Relaxed structures: Nb2TiTa2C5

Hydrostatic pressure was applied to Nb2TiTa2C5. The atoms and the lattice relaxed at each pressure.

Nb2TiTa2C5 (R3m), relaxed in r2SCAN (VASP):
{"group": "R3m", "cell": {"a": 3.149, "c": 38.478}, "sites": [["C", "3a", 0, 0, 0.0998], ["C", "3a", 0, 0, 0.3007], ["C", "3a", 0, 0, 0.4994], ["C", "3a", 0, 0, 0.6987], ["C", "3a", 0, 0, 0.9012], ["Nb", "3a", 0, 0, 0.2004], ["Nb", "3a", 0, 0, 0.3987], ["Ta", "3a", 0, 0, 0.601], ["Ta", "3a", 0, 0, 0.7997], ["Ti", "3a", 0, 0, 0.0004]]}

Nb2TiTa2C5 (R3m), at 2 GPa, relaxed in r2SCAN (VASP):
{"group": "R3m", "cell": {"a": 3.142, "c": 38.394}, "sites": [["C", "3a", 0, 0, 0.0998], ["C", "3a", 0, 0, 0.3007], ["C", "3a", 0, 0, 0.4994], ["C", "3a", 0, 0, 0.6986], ["C", "3a", 0, 0, 0.9012], ["Nb", "3a", 0, 0, 0.2004], ["Nb", "3a", 0, 0, 0.3987], ["Ta", "3a", 0, 0, 0.601], ["Ta", "3a", 0, 0, 0.7997], ["Ti", "3a", 0, 0, 0.0003]]}

Nb2TiTa2C5 (R3m), at 2 GPa, relaxed in PBEsol (VASP):
{"group": "R3m", "cell": {"a": 3.121, "c": 38.122}, "sites": [["C", "3a", 0, 0, 0.0996], ["C", "3a", 0, 0, 0.301], ["C", "3a", 0, 0, 0.4996], ["C", "3a", 0, 0, 0.6985], ["C", "3a", 0, 0, 0.9012], ["Nb", "3a", 0, 0, 0.2004], ["Nb", "3a", 0, 0, 0.3986], ["Ta", "3a", 0, 0, 0.6012], ["Ta", "3a", 0, 0, 0.7997], ["Ti", "3a", 0, 0, 0.0003]]}

Nb2TiTa2C5 (R3m), at 4 GPa, relaxed in r2SCAN (VASP):
{"group": "R3m", "cell": {"a": 3.136, "c": 38.314}, "sites": [["C", "3a", 0, 0, 0.0988], ["C", "3a", 0, 0, 0.3014], ["C", "3a", 0, 0, 0.5006], ["C", "3a", 0, 0, 0.6992], ["C", "3a", 0, 0, 0.9002], ["Nb", "3a", 0, 0, 0.6013], ["Nb", "3a", 0, 0, 0.7996], ["Ta", "3a", 0, 0, 0.2003], ["Ta", "3a", 0, 0, 0.399], ["Ti", "3a", 0, 0, 0.9997]]}

Nb2TiTa2C5 (R3m), at 4 GPa, relaxed in PBEsol (VASP):
{"group": "R3m", "cell": {"a": 3.115, "c": 38.043}, "sites": [["C", "3a", 0, 0, 0.0995], ["C", "3a", 0, 0, 0.3011], ["C", "3a", 0, 0, 0.4996], ["C", "3a", 0, 0, 0.6985], ["C", "3a", 0, 0, 0.9012], ["Nb", "3a", 0, 0, 0.2004], ["Nb", "3a", 0, 0, 0.3986], ["Ta", "3a", 0, 0, 0.6012], ["Ta", "3a", 0, 0, 0.7997], ["Ti", "3a", 0, 0, 0.0003]]}

Nb2TiTa2C5 (R3m), at 8 GPa, relaxed in r2SCAN (VASP):
{"group": "R3m", "cell": {"a": 3.123, "c": 38.161}, "sites": [["C", "3a", 0, 0, 0.0997], ["C", "3a", 0, 0, 0.3009], ["C", "3a", 0, 0, 0.4995], ["C", "3a", 0, 0, 0.6985], ["C", "3a", 0, 0, 0.9012], ["Nb", "3a", 0, 0, 0.2004], ["Nb", "3a", 0, 0, 0.3987], ["Ta", "3a", 0, 0, 0.6011], ["Ta", "3a", 0, 0, 0.7996], ["Ti", "3a", 0, 0, 0.0003]]}

Nb2TiTa2C5 (R3m), at 8 GPa, relaxed in PBEsol (VASP):
{"group": "R3m", "cell": {"a": 3.103, "c": 37.892}, "sites": [["C", "3a", 0, 0, 0.0995], ["C", "3a", 0, 0, 0.3012], ["C", "3a", 0, 0, 0.4996], ["C", "3a", 0, 0, 0.6984], ["C", "3a", 0, 0, 0.9012], ["Nb", "3a", 0, 0, 0.2004], ["Nb", "3a", 0, 0, 0.3985], ["Ta", "3a", 0, 0, 0.6013], ["Ta", "3a", 0, 0, 0.7996], ["Ti", "3a", 0, 0, 0.0003]]}
